Computed properties of GaAl4As4Sb (I-4m2)

The starting structure is that of AlAs (F-43m), with 1/5 of the As replaced by Sb and 1/5 of the Al replaced by Ga in one ordered arrangement.

We optimised the atoms and lattice with plane-wave r2SCAN in VASP, keeping the symmetry. We then ran G0W0@HSE06 (VASP) on the result.

Computing times, on virtual CPUs of a shared AMD EPYC server
Method | k-points | One run
r2SCAN (VASP) | 7×7×7 | 4.3 min on 1 CPU
mBJ (VASP) | 7×7×7 | 34 min on 1 CPU
mBEEF (VASP) | 7×7×7 | 4.4 min on 2 CPUs
M08-SO (VASP) | 4×4×4 | 12 min on 8 CPUs
HSE06 (VASP) | 4×4×4 | 10 min on 8 CPUs
G0W0@HSE06 (VASP) | 2×2×2 | 8.4 min on 16 CPUs
evGW0@PBEsol (VASP) | 3×3×3 | 11 min on 16 CPUs
One run is the wall time to compute the 10-atom cell from scratch, at fixed geometry with those k-points, plus any analysis of its bands, orbitals and charges, which differs between methods.

The G0W0@HSE06 gap is rough, as its basis and k-mesh aren't fully converged. Spin-orbit coupling is left out of the properties listed below, though the crystal holds Sb. For the thermal conductivity, force constants were fitted to randomly displaced supercells, with k-meshes of their own, for the phonons' Boltzmann equation with three-phonon, four-phonon and isotope scattering. The crystal is perfect, ordered and at its 0 K volume, and conduction and scattering by electrons are left out. With r2SCAN or PBEsol, half of about 90 measured crystals came within a fifth and nine in ten within a factor of 2, not counting the softest and most anharmonic, for which no value is given. Where no program gave Born charges under r2SCAN, PBEsol's were used, which in eleven tests changed a value by up to 4%. A random alloy can conduct several times less than an ordered one, and tens of times less if its masses differ widely. A learned potential lacks long-range dipole forces, and is typically 10 to 25% from DFT.

Method | Band gap (eV) | Formation energy (eV/atom) | Volume per atom (Å³) | Mean lattice thermal conductivity at 300 K (W/(m K))
r2SCAN | 1.28 | −0.498 | 24.10 | 35.9
G0W0@HSE06 | 1.80 | n/a | n/a | n/a

In r2SCAN the gap is direct; the valence edge is mainly Sb p and As p. The self-consistent evGW0@PBEsol in the program VASP gives a band gap of 1.61 eV. M08-SO typically makes a semiconductor's gap 1.7 eV too wide. The hybrid M08-SO in the program VASP disagrees on the band gap, giving 3.42 eV. PBEsol in the program VASP disagrees on the formation energy, giving −0.325 eV/atom.

At 0 K, r2SCAN finds no imaginary vibration at the zone centre.

The crystal is tetragonal (I-4m2). Its primitive cell in extended XYZ format, in Å:
10
Lattice="0 -4.0862 0 -4.0862 0 0 2.0431 -2.0431 -14.4306" pbc="T T T"
Al 0 -4.086 -8.85
Al -2.043 -2.043 -11.644
Al 0 -4.086 -2.786
Al -2.043 -2.043 -5.58
Ga -2.043 -2.043 0
As 0 -2.043 -10.249
As -2.043 -4.086 -13.03
As -2.043 -4.086 -1.401
As 0 -2.043 -4.181
Sb -2.043 -4.086 -7.215